Relaxed structures: ZrSnS4

A uniaxial stress strained ZrSnS4 along [001]. Positive strain is tensile. Indices refer to the conventional cell of the ordered crystal (P2/m). On the hexagonal axes of the simpler crystal in which Zr and Sn aren't told apart, [001] is of the type <10-10>. The atoms and the rest of the lattice relaxed, so that the only stress is the imposed one.

ZrSnS4 (P2/m), -2% uniaxial strain along [001], relaxed in PBE+D3(BJ) (VASP):
{"group": "P2/m", "cell": {"a": 5.792, "b": 3.655, "c": 6.283, "beta": 92.32}, "sites": [["S", "2m", 0.2578, 0, 0.6663], ["S", "2n", 0.2556, 0.5, 0.1705], ["Sn", "1a", 0, 0, 0], ["Zr", "1f", 0, 0.5, 0.5]]}

ZrSnS4 (P2/m), -1% uniaxial strain along [001], relaxed in PBE+D3(BJ) (VASP):
{"group": "P2/m", "cell": {"a": 5.753, "b": 3.648, "c": 6.347, "beta": 92.14}, "sites": [["S", "2m", 0.258, 0, 0.6665], ["S", "2n", 0.256, 0.5, 0.1708], ["Sn", "1a", 0, 0, 0], ["Zr", "1f", 0, 0.5, 0.5]]}

ZrSnS4 (P2/m), +1% uniaxial strain along [001], relaxed in PBE+D3(BJ) (VASP):
{"group": "P2/m", "cell": {"a": 5.703, "b": 3.635, "c": 6.475, "beta": 91.84}, "sites": [["S", "2m", 0.2574, 0, 0.6667], ["S", "2n", 0.2555, 0.5, 0.171], ["Sn", "1a", 0, 0, 0], ["Zr", "1f", 0, 0.5, 0.5]]}

ZrSnS4 (P2/m), +2% uniaxial strain along [001], relaxed in PBE+D3(BJ) (VASP):
{"group": "P2/m", "cell": {"a": 5.682, "b": 3.63, "c": 6.539, "beta": 91.7}, "sites": [["S", "2m", 0.257, 0, 0.6665], ["S", "2n", 0.2551, 0.5, 0.1707], ["Sn", "1a", 0, 0, 0], ["Zr", "1f", 0, 0.5, 0.5]]}

ZrSnS4 (P2/m), +2% uniaxial strain along [001], other dimensions held, relaxed in PBE+D3(BJ) (VASP):
{"group": "P2/m", "cell": {"a": 5.721, "b": 3.642, "c": 6.539, "beta": 92.01}, "sites": [["S", "2m", 0.255, 0, 0.6675], ["S", "2n", 0.2533, 0.5, 0.1717], ["Sn", "1a", 0, 0, 0], ["Zr", "1f", 0, 0.5, 0.5]]}
